Relaxed structures: SrPt2SnAs

Films of SrPt2SnAs with (010) faces were cut to different thicknesses. Each has the bulk's composition, and bare surfaces. Indices refer to the conventional cell of the ordered crystal (P21/m). The in-plane lattice was held at the bulk's, and all atoms relaxed.

SrPt2SnAs (P21/m), relaxed in PBEsol (VASP):
{"group": "P2_1/m", "cell": {"a": 4.526, "b": 4.458, "c": 10.391, "beta": 90.67}, "sites": [["As", "2e", 0.2153, 0.75, 0.6183], ["Pt", "2e", 0.2442, 0.75, 0.8561], ["Pt", "2e", 0.2993, 0.25, 0.5025], ["Sn", "2e", 0.252, 0.25, 0.0012], ["Sr", "2e", 0.2472, 0.75, 0.2661]]}

SrPt2SnAs (P21/m), relaxed in rMS-RPBEl (VASP):
{"group": "P2_1/m", "cell": {"a": 4.562, "b": 4.483, "c": 10.447, "beta": 90.63}, "sites": [["As", "2e", 0.2169, 0.75, 0.6175], ["Pt", "2e", 0.2433, 0.75, 0.8568], ["Pt", "2e", 0.2998, 0.25, 0.5026], ["Sn", "2e", 0.2534, 0.25, 0.0018], ["Sr", "2e", 0.2465, 0.75, 0.2655]]}

The (010) surface of SrPt2SnAs (P21/m), 4.5 Å film, relaxed in r2SCAN (VASP):
10
Lattice="10.4399 0.0002 0 -0.0386 4.5645 0 0 0 15.2322" pbc="T T F"
As 6.314 1.149 6.317
Sr 2.906 1.151 6.345
Sn 10.055 3.429 6.471
Pt 5.359 3.426 6.759
Pt 8.674 1.138 7.078
Pt 1.727 3.426 8.154
Pt 5.042 1.139 8.474
Sn 0.346 1.135 8.761
As 4.088 3.415 8.915
Sr 7.496 3.414 8.887

The (010) surface of SrPt2SnAs (P21/m), 4.5 Å film, relaxed in PBEsol (VASP):
10
Lattice="10.3893 -0.015 0 -0.0451 4.5266 0 0 0 15.2322" pbc="T T F"
Sr 2.928 1.139 6.34
As 6.292 1.134 6.314
Sn 9.95 3.387 6.499
Pt 5.315 3.39 6.759
Pt 8.618 1.115 7.124
Pt 1.726 3.397 8.108
Pt 5.029 1.121 8.473
Sn 0.395 1.124 8.734
As 4.052 3.378 8.918
Sr 7.416 3.372 8.892

The (010) surface of SrPt2SnAs (P21/m), 4.5 Å film, relaxed in rMS-RPBEl (VASP):
10
Lattice="10.4461 -0.0145 0 -0.0451 4.5618 0 0 0 15.2322" pbc="T T F"
Sr 2.874 1.143 6.329
As 6.337 1.145 6.327
Sn 10.073 3.431 6.445
Pt 5.362 3.418 6.775
Pt 8.702 1.138 7.041
Pt 1.699 3.409 8.192
Pt 5.039 1.129 8.457
Sn 0.328 1.116 8.787
As 4.064 3.402 8.905
Sr 7.527 3.405 8.903

The (010) surface of SrPt2SnAs (P21/m), 6.7 Å film, relaxed in r2SCAN (VASP):
15
Lattice="10.4399 0.0002 0 -0.0386 4.5645 0 0 0 17.4644" pbc="T T F"
Sn 10.313 3.404 6.309
As 6.345 1.106 6.359
Sr 2.871 1.117 6.508
Pt 8.863 1.111 6.668
Pt 5.304 3.38 6.83
Sn 0.072 1.12 8.732
Pt 5.317 1.107 8.732
Pt 1.402 3.412 8.732
As 3.8 3.407 8.732
Sr 7.732 3.392 8.732
Pt 5.304 3.38 10.635
Pt 8.863 1.111 10.797
Sr 2.871 1.117 10.956
As 6.345 1.106 11.105
Sn 10.313 3.404 11.155

The (010) surface of SrPt2SnAs (P21/m), 6.7 Å film, relaxed in PBEsol (VASP):
15
Lattice="10.3893 -0.015 0 -0.0451 4.5266 0 0 0 17.4644" pbc="T T F"
As 6.32 1.089 6.35
Sn 10.246 3.363 6.326
Sr 2.856 1.102 6.552
Pt 8.801 1.088 6.674
Pt 5.294 3.344 6.834
Sn 0.061 1.109 8.732
Pt 5.285 1.091 8.732
Pt 1.391 3.384 8.732
As 3.79 3.37 8.732
Sr 7.692 3.35 8.732
Pt 5.294 3.344 10.631
Pt 8.801 1.088 10.79
Sr 2.856 1.102 10.912
As 6.32 1.089 11.114
Sn 10.246 3.363 11.139

The (010) surface of SrPt2SnAs (P21/m), 6.7 Å film, relaxed in rMS-RPBEl (VASP):
15
Lattice="10.4461 -0.0145 0 -0.0451 4.5618 0 0 0 17.4644" pbc="T T F"
Sn 10.308 3.372 6.293
As 6.367 1.11 6.384
Sr 2.847 1.117 6.478
Pt 8.884 1.083 6.641
Pt 5.309 3.385 6.841
Sn 0.061 1.106 8.732
Pt 5.293 1.113 8.732
Pt 1.39 3.399 8.732
As 3.796 3.407 8.732
Sr 7.752 3.375 8.732
Pt 5.309 3.385 10.623
Pt 8.884 1.083 10.824
Sr 2.847 1.117 10.986
As 6.367 1.11 11.08
Sn 10.308 3.372 11.171

The (010) surface of SrPt2SnAs (P21/m), 8.9 Å film, relaxed in r2SCAN (VASP):
20
Lattice="10.4399 0.0002 0 -0.0386 4.5645 0 0 0 19.6966" pbc="T T F"
Sn 10.23 3.557 6.221
As 6.259 1.428 6.368
Sr 2.791 1.318 6.598
Pt 8.747 1.269 6.587
Pt 5.26 3.758 6.895
Pt 1.347 3.483 8.602
Sn 10.372 1.189 8.663
Pt 5.208 1.517 8.661
Sr 7.711 3.473 8.729
As 3.84 3.643 8.899
As 6.561 0.922 10.797
Sr 2.69 1.091 10.968
Pt 5.193 3.047 11.035
Sn 0.029 3.376 11.033
Pt 9.054 1.081 11.095
Pt 5.142 0.806 12.801
Sr 7.611 3.247 13.099
Pt 1.655 3.296 13.11
As 4.143 3.137 13.328
Sn 0.171 1.008 13.475

The (010) surface of SrPt2SnAs (P21/m), 8.9 Å film, relaxed in PBEsol (VASP):
20
Lattice="10.3893 -0.015 0 -0.0451 4.5266 0 0 0 19.6966" pbc="T T F"
Sn 10.165 3.515 6.249
As 6.242 1.44 6.375
Pt 8.7 1.246 6.61
Sr 2.77 1.31 6.641
Pt 5.254 3.737 6.911
Pt 1.352 3.46 8.597
Sn 10.319 1.165 8.684
Pt 5.163 1.488 8.667
Sr 7.673 3.424 8.743
As 3.831 3.634 8.909
As 6.513 0.878 10.788
Sr 2.671 1.087 10.954
Pt 5.181 3.023 11.03
Sn 0.026 3.347 11.012
Pt 8.993 1.051 11.099
Pt 5.09 0.774 12.786
Sr 7.574 3.202 13.056
Pt 1.645 3.266 13.087
As 4.102 3.071 13.321
Sn 0.179 0.997 13.448

The (010) surface of SrPt2SnAs (P21/m), 8.9 Å film, relaxed in rMS-RPBEl (VASP):
20
Lattice="10.4461 -0.0145 0 -0.0451 4.5618 0 0 0 19.6966" pbc="T T F"
Sn 10.246 3.546 6.216
As 6.3 1.425 6.387
Sr 2.789 1.322 6.563
Pt 8.787 1.26 6.563
Pt 5.283 3.751 6.908
Pt 1.357 3.489 8.607
Sn 10.388 1.177 8.665
Pt 5.205 1.501 8.664
Sr 7.733 3.457 8.738
As 3.86 3.648 8.899
As 6.541 0.899 10.797
Sr 2.668 1.09 10.958
Pt 5.197 3.047 11.033
Sn 0.013 3.37 11.032
Pt 9.044 1.059 11.09
Pt 5.118 0.796 12.789
Sr 7.612 3.226 13.134
Pt 1.614 3.288 13.134
As 4.101 3.123 13.31
Sn 0.155 1.001 13.481
